Relaxed structures: NaRhO2

Biaxial strain was applied to NaRhO2 in the (0001) plane. Positive strain is tensile. The atoms and the rest of the lattice relaxed, so that the only stress is the imposed one.

NaRhO2 (R-3m), +1% biaxial strain in the (0001) plane, relaxed in PBEsol (Quantum ESPRESSO):
{"group": "R-3m", "cell": {"a": 3.157, "c": 15.141}, "sites": [["Na", "3a", 0, 0, 0], ["O", "6c", 0, 0, 0.2314], ["Rh", "3b", 0, 0, 0.5]]}

NaRhO2 (R-3m), +1% biaxial strain in the (0001) plane, relaxed in PBE (VASP):
{"group": "R-3m", "cell": {"a": 3.19, "c": 15.366}, "sites": [["Na", "3a", 0, 0, 0], ["O", "6c", 0, 0, 0.2317], ["Rh", "3b", 0, 0, 0.5]]}

NaRhO2 (R-3m), +2% biaxial strain in the (0001) plane, relaxed in PBEsol (Quantum ESPRESSO):
{"group": "R-3m", "cell": {"a": 3.189, "c": 15.01}, "sites": [["Na", "3a", 0, 0, 0], ["O", "6c", 0, 0, 0.2308], ["Rh", "3b", 0, 0, 0.5]]}

NaRhO2 (R-3m), +2% biaxial strain in the (0001) plane, relaxed in PBE (VASP):
{"group": "R-3m", "cell": {"a": 3.221, "c": 15.242}, "sites": [["Na", "3a", 0, 0, 0], ["O", "6c", 0, 0, 0.2311], ["Rh", "3b", 0, 0, 0.5]]}

NaRhO2 (R-3m), +3% biaxial strain in the (0001) plane, relaxed in PBE (VASP):
{"group": "R-3m", "cell": {"a": 3.253, "c": 15.123}, "sites": [["Na", "3a", 0, 0, 0], ["O", "6c", 0, 0, 0.2305], ["Rh", "3b", 0, 0, 0.5]]}

NaRhO2 (R-3m), +3% biaxial strain in the (0001) plane, other dimensions held, relaxed in PBE (VASP):
{"group": "R-3m", "cell": {"a": 3.253, "c": 15.497}, "sites": [["Na", "3a", 0, 0, 0], ["O", "6c", 0, 0, 0.2297], ["Rh", "3b", 0, 0, 0.5]]}
